Relaxed structures: GeS

Biaxial strain was applied to a sheet of GeS in its plane. Positive strain is tensile. Only the atoms relaxed in the strained cells.

A sheet of GeS, -0.5% biaxial strain in its plane, relaxed in PBE (GPAW):
4
Lattice="3.6398 0 0 0 4.4279 0 0 0 15.6863" pbc="T T F"
Ge 0.91 1.645 6.561
S 2.73 4.423 6.768
S 0.91 2.209 8.918
Ge 2.73 3.859 9.125

A sheet of GeS, +0.5% biaxial strain in its plane, relaxed in PBE (GPAW):
4
Lattice="3.6764 0 0 0 4.4724 0 0 0 15.6863" pbc="T T F"
Ge 0.919 1.65 6.564
S 2.757 0.007 6.775
S 0.919 2.243 8.912
Ge 2.757 3.886 9.123

A sheet of GeS, +1% biaxial strain in its plane, relaxed in PBE (GPAW):
4
Lattice="3.6947 0 0 0 4.4946 0 0 0 15.6863" pbc="T T F"
Ge 0.924 1.652 6.565
S 2.771 0.013 6.778
S 0.924 2.26 8.908
Ge 2.771 3.899 9.121
